Crystal record: Pt2Rh3Au4 (Fmm2)

This crystal was built from Pt5Au4 (I4/mmm) by replacing 60% of the Pt by Rh in an ordered pattern.

How was it computed?
Our DFT code relaxed the cell in r2SCAN, with our DFT code's soft PAW datasets, plane waves to 500 eV, Gaussian smearing of 0.1 eV. A copy was also relaxed with the hybrid HSE06 (our DFT code) and PBEsol (our DFT code).

Computing times, on virtual CPUs of a shared AMD EPYC server
Method | k-points | One run
r2SCAN (our DFT code) | 8×8×8 | 5.3 min on 2 CPUs
PBEsol (our DFT code) | 8×8×8 | 4.2 min on 1 CPU
SCAN (VASP) | 8×8×8 | not given
HSE06 (our DFT code) | 8×8×8 | 6.4 min on 16 CPUs
PBEsol+DMFT (w2dynamics) | 10×10×10 | not given
One run is the wall time to compute the 9-atom cell from scratch, at fixed geometry with those k-points, plus any analysis of its bands, orbitals and charges, which differs between methods. DMFT's k-points and times are for primitive cells, which can have fewer atoms, and one run covers its bands and all the iterations of its loop.

r2SCAN tends to overstate a metal's moments. HSE06 tends to make a metal's bands too wide and its moments too large, so a GGA is often nearer to measurement. Bulk Pt2Rh3Au4 was computed with parallel spins. At its relaxed geometry under PBEsol, one antiparallel start ends within 15 meV per magnetic atom, so the true order is left open. That test may not hold for r2SCAN, which finds much larger moments. A review of the runs doubts the formation energy and spin moment per atom from SCAN (VASP), as the run may have ended in a false, metastable or unconverged electronic or spin state.

Where are the atoms?
data_Pt2Rh3Au4
_symmetry_space_group_name_H-M 'Fmm2'
_symmetry_Int_Tables_number 42
_cell_length_a 3.961
_cell_length_b 11.978
_cell_length_c 12.009
_cell_angle_alpha 90
_cell_angle_beta 90
_cell_angle_gamma 90
loop_
_atom_site_label
_atom_site_fract_x
_atom_site_fract_y
_atom_site_fract_z
Pt1 0 0 0.9989
Rh1 0 0.164 0.4982
Rh2 0 0 0.3412
Pt2 0 0 0.664
Au1 0 0.336 0.3363
Au2 0 0.1648 0.1634

What does the calculation predict?
Property | Method and value
Formation energy (eV/atom) | r2SCAN gives 0.124, PBEsol gives 0.144
Spin moment per atom (μB) | r2SCAN gives 0.39, HSE06 gives 0.54, PBEsol gives 0.22
Volume per atom (Å³) | r2SCAN gives 15.82, PBEsol gives 15.41
Bulk modulus (GPa) | PBEsol gives 223

It has no band gap in r2SCAN. It has none in HSE06 either. SCAN in the program VASP disagrees on the spin moment per atom, giving 0.00 μB. Dynamical mean-field theory (PBEsol+DMFT in w2dynamics; U = 4.5 eV and J = 0.67 eV on Rh d) describes the paramagnet at 600 K. Such results depend on U and J. The paramagnet is a Fermi liquid. It has a mass enhancement of 1.3 and no large unscreened d moment.

What is known of its stability?
At 0 K, r2SCAN finds no imaginary vibration at the zone centre. In r2SCAN it is unstable against its elements.